Relaxed structures: InGaAl2N4

Films of InGaAl2N4 with (100) faces were cut to different thicknesses. Each has the bulk's composition, and bare surfaces. The in-plane lattice was held at the bulk's, and all atoms relaxed.

InGaAl2N4 (I-4), relaxed in PBE (Quantum ESPRESSO):
{"group": "I-4", "cell": {"a": 4.606, "c": 9.129}, "sites": [["Al", "2a", 0, 0, 0], ["Al", "2c", 0, 0.5, 0.25], ["Ga", "2b", 0, 0, 0.5], ["In", "2d", 0, 0.5, 0.75], ["N", "8g", 0.2195, 0.2665, 0.118]]}

The (100) surface of InGaAl2N4 (I-4), 4.6 Å film, relaxed in PBE (Quantum ESPRESSO):
16
Lattice="4.6063 0 0 0 9.1287 0 0 0 17.4507" pbc="T T F"
N 1.751 1.868 6.799
N 2.898 2.836 6.864
In 4.583 6.762 7.078
Al 0 2.302 7.631
Ga 2.304 0.39 7.777
Al 2.274 4.152 7.932
N 1.49 8.081 8.629
N 3.831 0.995 8.739
N 3.078 5.56 8.711
N 0.813 3.517 8.821
Al 0.029 8.716 9.519
Ga 4.605 4.954 9.673
Al 2.303 6.866 9.819
In 2.327 2.198 10.373
N 4.011 7.4 10.587
N 0.552 6.432 10.652

The (100) surface of InGaAl2N4 (I-4), 6.9 Å film, relaxed in PBE (Quantum ESPRESSO):
24
Lattice="4.6063 0 0 0 9.1287 0 0 0 19.7538" pbc="T T F"
N 1.746 1.836 6.841
N 2.868 2.814 6.891
In 0.298 6.557 7.193
Al 4.597 2.304 7.592
Al 2.339 4.382 7.741
Ga 2.181 0.263 7.832
N 3.741 0.976 8.696
N 0.904 3.627 8.654
N 3.303 5.716 8.692
N 1.219 7.988 8.773
In 2.303 2.333 9.877
Ga 0 4.772 9.877
Al 2.303 6.857 9.877
Al 0 8.963 9.877
N 3.387 7.988 10.981
N 0.865 0.976 11.058
N 3.702 3.627 11.1
N 1.303 5.716 11.062
Ga 2.425 0.263 11.921
Al 2.267 4.382 12.012
Al 0.009 2.304 12.162
In 4.308 6.557 12.56
N 2.86 1.836 12.913
N 1.738 2.814 12.863

The (100) surface of InGaAl2N4 (I-4), 9.2 Å film, relaxed in PBE (Quantum ESPRESSO):
32
Lattice="4.6063 0 0 0 9.1287 0 0 0 22.057" pbc="T T F"
N 1.745 1.829 6.832
N 2.847 2.83 6.879
In 0.273 6.554 7.243
Al 4.588 2.312 7.561
Al 2.283 4.376 7.743
Ga 2.23 0.258 7.799
N 3.767 1.006 8.685
N 0.86 3.601 8.666
N 3.288 5.652 8.706
N 1.249 8.032 8.77
In 2.294 2.312 9.812
Al 2.322 6.851 9.817
Ga 4.506 4.643 9.943
Al 0.082 9.071 9.889
N 1.261 5.674 10.95
N 3.428 8.029 10.864
N 1.042 1.11 11.107
N 3.481 3.464 11.193
Ga 2.403 0.079 12.114
Al 4.587 2.286 12.24
Al 2.221 4.507 12.168
In 0.009 6.876 12.245
N 1.054 3.467 13.287
N 3.622 1.087 13.351
N 3.142 5.57 13.372
N 1.443 8.165 13.391
Ga 0.073 4.823 14.258
Al 0.02 8.941 14.314
Al 2.321 6.877 14.496
In 2.031 1.99 14.814
N 0.558 6.393 15.224
N 4.063 7.394 15.178

The (100) surface of InGaAl2N4 (I-4), 11.5 Å film, relaxed in PBE (Quantum ESPRESSO):
40
Lattice="4.6063 0 0 0 9.1287 0 0 0 24.3601" pbc="T T F"
N 1.745 1.831 6.82
N 2.853 2.826 6.871
In 0.292 6.535 7.22
Al 4.591 2.31 7.566
Al 2.298 4.365 7.748
Ga 2.208 0.272 7.808
N 3.752 1.013 8.695
N 0.881 3.585 8.679
N 3.308 5.655 8.691
N 1.223 8.027 8.754
Al 2.322 6.856 9.788
In 2.299 2.305 9.857
Ga 4.538 4.652 9.935
Al 0.049 9.058 9.888
N 1.301 5.692 10.937
N 3.378 8.03 10.866
N 1.03 1.06 11.109
N 3.509 3.503 11.191
Al 0 2.277 12.18
Al 2.303 4.604 12.18
In 0 6.866 12.18
Ga 2.303 9.11 12.18
N 1.097 3.503 13.169
N 3.577 1.06 13.251
N 3.305 5.692 13.423
N 1.229 8.03 13.494
Ga 0.068 4.652 14.425
In 2.307 2.305 14.503
Al 4.557 9.058 14.472
Al 2.284 6.856 14.572
N 3.383 8.027 15.606
N 0.854 1.013 15.665
N 3.726 3.585 15.681
N 1.299 5.655 15.669
Ga 2.398 0.272 16.552
Al 2.308 4.365 16.612
Al 0.016 2.31 16.794
In 4.315 6.535 17.14
N 2.861 1.831 17.54
N 1.753 2.826 17.489
